Relaxed structures: In3AsSb2

In In3AsSb2, every As atom was replaced by N or P. Each began in the structure of In3AsSb2, and the atoms and the lattice relaxed within its symmetry.

In3AsSb2 (P3m1), relaxed in PBE (SIESTA):
{"group": "P3m1", "cell": {"a": 4.61, "c": 11.292}, "sites": [["As", "1b", "1/3", "2/3", 0.0826], ["In", "1a", 0, 0, 0.0119], ["In", "1b", "1/3", "2/3", 0.3215], ["In", "1c", "2/3", "1/3", 0.6661], ["Sb", "1a", 0, 0, 0.7561], ["Sb", "1c", "2/3", "1/3", 0.4117]]}

In3NSb2 (P3m1), relaxed in PBE (SIESTA):
{"group": "P3m1", "cell": {"a": 4.324, "c": 10.963}, "sites": [["In", "1a", 0, 0, 0.0424], ["In", "1b", "1/3", "2/3", 0.2837], ["In", "1c", "2/3", "1/3", 0.6617], ["N", "1b", "1/3", "2/3", 0.0851], ["Sb", "1a", 0, 0, 0.7749], ["Sb", "1c", "2/3", "1/3", 0.4022]]}

In3PSb2 (P3m1), held on the lattice of In3AsSb2, relaxed in PBE (SIESTA):
{"group": "P3m1", "cell": {"a": 4.61, "c": 11.292}, "sites": [["In", "1a", 0, 0, 0.0175], ["In", "1b", "1/3", "2/3", 0.3154], ["In", "1c", "2/3", "1/3", 0.6659], ["P", "1b", "1/3", "2/3", 0.0831], ["Sb", "1a", 0, 0, 0.7589], ["Sb", "1c", "2/3", "1/3", 0.4092]]}
